Relaxed structures: ZnSiN2

Films of ZnSiN2 with (010) faces were cut to different thicknesses. Each has the bulk's composition, and bare surfaces. Indices refer to the conventional cell of the ordered crystal (Pna21). The in-plane lattice was held at the bulk's, and all atoms relaxed.

The (010) surface of ZnSiN2 (Pna21), 6.2 Å film, relaxed in PBEsol (Quantum ESPRESSO):
16
Lattice="5.0257 0 0 0 5.2367 0 0 0 18.0008" pbc="T T F"
N 2.013 0.534 6.431
Zn 0.142 0.585 6.756
N 4.24 2.325 6.847
Si 2.609 1.978 6.973
N 1.737 2.971 8.056
Zn 2.548 4.783 8.07
Si 5.017 3.047 8.204
N 4.549 4.724 8.363
N 4.549 2.105 9.637
Si 5.017 0.428 9.796
N 1.737 0.353 9.945
Zn 2.548 2.165 9.931
Si 2.609 4.596 11.027
Zn 0.142 3.203 11.245
N 4.24 4.943 11.154
N 2.013 3.153 11.57

The (010) surface of ZnSiN2 (Pna21), 12.5 Å film, relaxed in PBEsol (Quantum ESPRESSO):
32
Lattice="5.0257 0 0 0 5.2367 0 0 0 24.2417" pbc="T T F"
N 2.025 0.501 6.438
Zn 0.152 0.561 6.753
N 4.252 2.305 6.837
Si 2.621 1.954 6.951
N 1.748 2.952 8.042
Zn 2.542 4.784 8.133
Si 5.025 3.028 8.198
N 4.552 4.699 8.369
N 4.567 2.086 9.626
Si 0.023 0.402 9.775
Zn 2.535 2.196 9.818
N 1.767 0.313 9.921
N 4.278 4.959 11.18
Zn 0.021 3.077 11.343
Si 2.533 4.876 11.329
N 2.047 3.2 11.508
N 2.047 0.582 12.734
Zn 0.021 0.459 12.898
Si 2.533 2.258 12.913
N 4.278 2.34 13.062
N 1.767 2.931 14.321
Zn 2.535 4.815 14.424
Si 0.023 3.02 14.467
N 4.567 4.705 14.616
N 4.552 2.08 15.873
Si 5.025 0.409 16.043
Zn 2.542 2.165 16.109
N 1.748 0.334 16.2
Si 2.621 4.573 17.291
N 4.252 4.923 17.404
Zn 0.152 3.179 17.488
N 2.025 3.12 17.804

The (010) surface of ZnSiN2 (Pna21), 15.6 Å film, relaxed in PBEsol (Quantum ESPRESSO):
40
Lattice="5.0257 0 0 0 5.2367 0 0 0 27.3622" pbc="T T F"
N 2.026 0.477 6.437
Zn 0.152 0.536 6.753
N 4.254 2.281 6.836
Si 2.622 1.931 6.949
N 1.75 2.929 8.039
Zn 2.544 4.76 8.133
Si 0 3.004 8.197
N 4.554 4.675 8.37
N 4.569 2.062 9.624
Si 0.025 0.379 9.776
Zn 2.537 2.173 9.813
N 1.77 0.29 9.921
N 4.28 4.937 11.183
Zn 0.022 3.055 11.338
Si 2.535 4.854 11.331
N 2.048 3.177 11.502
N 2.05 0.557 12.737
Zn 0.023 0.437 12.903
Si 2.536 2.233 12.902
N 4.279 2.32 13.057
N 1.766 2.916 14.305
Si 0.023 3.004 14.461
Zn 2.536 4.8 14.459
N 4.563 4.68 14.625
N 4.561 2.06 15.861
Si 0.022 0.382 16.031
Zn 2.535 2.182 16.024
N 1.767 0.299 16.179
N 4.283 4.947 17.441
Zn 0.024 3.064 17.55
Si 2.538 4.858 17.586
N 2.056 3.174 17.738
N 2.041 0.562 18.992
Zn 0.031 0.477 19.229
Si 2.513 2.233 19.165
N 4.263 2.307 19.323
Si 0.109 3.306 20.413
N 1.741 2.956 20.527
Zn 2.665 4.701 20.609
N 4.539 4.759 20.925
